Crystal record: ZnTiSn (P63/mmc)

This crystal was modelled from CuTiSn (P63mc) by replacing Cu by Zn.

Structure relaxed by PBE in the program GPAW. Relaxed separately: the machine-learned potential PET-OMat-S.

Computing times, on virtual CPUs of a shared server
Method | k-points | One run
PBE (GPAW) | 11×11×7 | 2.5 min on 8 CPUs
PET-OMat-S | n/a | under 1 s on 1 CPU
One run is the wall time to compute the 6-atom cell from scratch, at fixed geometry with those k-points, plus any analysis of its bands, orbitals and charges, which differs between methods.

A machine-learned potential finds that this structure, once disturbed, distorts and gains at least 22 meV per atom. The density of states is a broadened average over interpolated bands, and can be 20% or more from the value at the Fermi level itself. The spins were started parallel, and another order may lie lower.

The crystal is hexagonal (P63/mmc). Its primitive cell in extended XYZ format, in Å:
6
Lattice="4.6393 0 0 -2.3196 4.0177 0 0 0 5.8532" pbc="T T T"
Ti 0 0 2.97
Ti 0 0 0.043
Zn 2.32 1.339 1.506
Zn 0 2.678 4.433
Sn 2.32 1.339 4.433
Sn 0 2.678 1.506

Method | Formation energy (eV/atom) | Spin moment per atom (μB) | Volume per atom (Å³) | Density of states at E_F (states/eV per atom)
PBE | −0.101 | 0.28 | 18.18 | 0.79
PET-OMat-S | −0.105 | n/a | 18.10 | n/a

It has no band gap in PBE, and the states at the Fermi level are mainly Ti d.

At 0 K, PET-OMat-S finds almost no stiffness against one strain.